Relaxed structures: SnGe2Si5

In SnGe2Si5, every Sn atom was replaced by C or Pb. Each began in the structure of SnGe2Si5, and the atoms and the lattice relaxed within its symmetry.

SnGe2Si5 (R3m), relaxed in optPBE-vdW (VASP):
{"group": "R3m", "cell": {"a": 4.028, "c": 39.583}, "sites": [["Ge", "3a", 0, 0, 0.3114], ["Ge", "3a", 0, 0, 0.3746], ["Si", "3a", 0, 0, 0.0612], ["Si", "3a", 0, 0, 0.1207], ["Si", "3a", 0, 0, 0.5648], ["Si", "3a", 0, 0, 0.6248], ["Si", "3a", 0, 0, 0.8795], ["Sn", "3a", 0, 0, 0.8131]]}

SnGe2Si5 (R3m), relaxed in r2SCAN+SOC (our DFT code):
{"group": "R3m", "cell": {"a": 3.984, "c": 39.149}, "sites": [["Ge", "3a", 0, 0, 0.6255], ["Ge", "3a", 0, 0, 0.6884], ["Si", "3a", 0, 0, 0.1206], ["Si", "3a", 0, 0, 0.375], ["Si", "3a", 0, 0, 0.4352], ["Si", "3a", 0, 0, 0.8793], ["Si", "3a", 0, 0, 0.939], ["Sn", "3a", 0, 0, 0.1869]]}

CGe2Si5 (R3m), relaxed in r2SCAN (our DFT code):
{"group": "R3m", "cell": {"a": 3.715, "c": 36.654}, "sites": [["C", "3a", 0, 0, 0.8145], ["Ge", "3a", 0, 0, 0.3117], ["Ge", "3a", 0, 0, 0.3781], ["Si", "3a", 0, 0, 0.0688], ["Si", "3a", 0, 0, 0.1326], ["Si", "3a", 0, 0, 0.557], ["Si", "3a", 0, 0, 0.6208], ["Si", "3a", 0, 0, 0.8666]]}

CGe2Si5 (R3m), relaxed in PBEsol (our DFT code):
{"group": "R3m", "cell": {"a": 3.698, "c": 36.692}, "sites": [["C", "3a", 0, 0, 0.8141], ["Ge", "3a", 0, 0, 0.3119], ["Ge", "3a", 0, 0, 0.3782], ["Si", "3a", 0, 0, 0.0694], ["Si", "3a", 0, 0, 0.1331], ["Si", "3a", 0, 0, 0.5568], ["Si", "3a", 0, 0, 0.6203], ["Si", "3a", 0, 0, 0.8661]]}

CGe2Si5 (R3m), relaxed in optPBE-vdW (VASP):
{"group": "R3m", "cell": {"a": 3.756, "c": 36.991}, "sites": [["C", "3a", 0, 0, 0.8147], ["Ge", "3a", 0, 0, 0.3115], ["Ge", "3a", 0, 0, 0.3783], ["Si", "3a", 0, 0, 0.069], ["Si", "3a", 0, 0, 0.1328], ["Si", "3a", 0, 0, 0.5567], ["Si", "3a", 0, 0, 0.6204], ["Si", "3a", 0, 0, 0.8667]]}

CGe2Si5 (R3m), relaxed in r2SCAN+SOC (our DFT code):
{"group": "R3m", "cell": {"a": 3.715, "c": 36.654}, "sites": [["C", "3a", 0, 0, 0.1855], ["Ge", "3a", 0, 0, 0.6219], ["Ge", "3a", 0, 0, 0.6883], ["Si", "3a", 0, 0, 0.1334], ["Si", "3a", 0, 0, 0.3792], ["Si", "3a", 0, 0, 0.443], ["Si", "3a", 0, 0, 0.8674], ["Si", "3a", 0, 0, 0.9312]]}

PbGe2Si5 (R3m), relaxed in r2SCAN (our DFT code):
{"group": "R3m", "cell": {"a": 4.002, "c": 39.564}, "sites": [["Ge", "3a", 0, 0, 0.3115], ["Ge", "3a", 0, 0, 0.3739], ["Pb", "3a", 0, 0, 0.8136], ["Si", "3a", 0, 0, 0.0601], ["Si", "3a", 0, 0, 0.1189], ["Si", "3a", 0, 0, 0.5657], ["Si", "3a", 0, 0, 0.6253], ["Si", "3a", 0, 0, 0.8809]]}

PbGe2Si5 (R3m), relaxed in PBEsol (our DFT code):
{"group": "R3m", "cell": {"a": 3.987, "c": 39.584}, "sites": [["Ge", "3a", 0, 0, 0.3113], ["Ge", "3a", 0, 0, 0.3737], ["Pb", "3a", 0, 0, 0.8141], ["Si", "3a", 0, 0, 0.0599], ["Si", "3a", 0, 0, 0.1186], ["Si", "3a", 0, 0, 0.5658], ["Si", "3a", 0, 0, 0.6252], ["Si", "3a", 0, 0, 0.8813]]}

PbGe2Si5 (R3m), relaxed in optPBE-vdW (VASP):
{"group": "R3m", "cell": {"a": 4.048, "c": 40.132}, "sites": [["Ge", "3a", 0, 0, 0.6261], ["Ge", "3a", 0, 0, 0.6887], ["Pb", "3a", 0, 0, 0.1863], ["Si", "3a", 0, 0, 0.1187], ["Si", "3a", 0, 0, 0.3749], ["Si", "3a", 0, 0, 0.4341], ["Si", "3a", 0, 0, 0.8814], ["Si", "3a", 0, 0, 0.9399]]}

PbGe2Si5 (R3m), relaxed in r2SCAN+SOC (our DFT code):
{"group": "R3m", "cell": {"a": 4.0, "c": 39.507}, "sites": [["Ge", "3a", 0, 0, 0.3115], ["Ge", "3a", 0, 0, 0.374], ["Pb", "3a", 0, 0, 0.8135], ["Si", "3a", 0, 0, 0.0602], ["Si", "3a", 0, 0, 0.1192], ["Si", "3a", 0, 0, 0.5656], ["Si", "3a", 0, 0, 0.6253], ["Si", "3a", 0, 0, 0.8807]]}
